Relaxed structures: GaSe

In GaSe, every Se atom was replaced by S or Te. Each began in the structure of GaSe, and the atoms and the lattice relaxed within its symmetry.

GaSe (Fm-3m), relaxed in PBE (GPAW):
{"group": "Fm-3m", "cell": {"a": 5.526}, "sites": [["Ga", "4a", 0, 0, 0], ["Se", "4b", 0, 0, 0.5]]}

GaS (Fm-3m), relaxed in PBE (GPAW):
{"group": "Fm-3m", "cell": {"a": 5.27}, "sites": [["Ga", "4a", 0, 0, 0], ["S", "4b", 0, 0, 0.5]]}

GaTe (Fm-3m), relaxed in PBE (GPAW):
{"group": "Fm-3m", "cell": {"a": 5.901}, "sites": [["Ga", "4a", 0, 0, 0], ["Te", "4b", 0, 0, 0.5]]}

GaS (Fm-3m), held on the lattice of GaSe, relaxed in PBE (GPAW):
{"group": "Fm-3m", "cell": {"a": 5.526}, "sites": [["Ga", "4a", 0, 0, 0], ["S", "4b", 0, 0, 0.5]]}
